Relaxed structures: Hf2ZrO6

In Hf2ZrO6, every Hf atom was replaced by Si, Ti or Ge. Each began in the structure of Hf2ZrO6, and the atoms and the lattice relaxed within its symmetry.

Si2ZrO6 (Immm), unstable to distortion according to a learned potential, relaxed in PBEsol (VASP):
{"group": "Immm", "cell": {"a": 4.302, "b": 4.904, "c": 8.496}, "sites": [["O", "4h", 0, 0.2284, 0.5], ["O", "8l", 0, 0.2476, 0.1922], ["Si", "4i", 0, 0, 0.3336], ["Zr", "2a", 0, 0, 0]]}
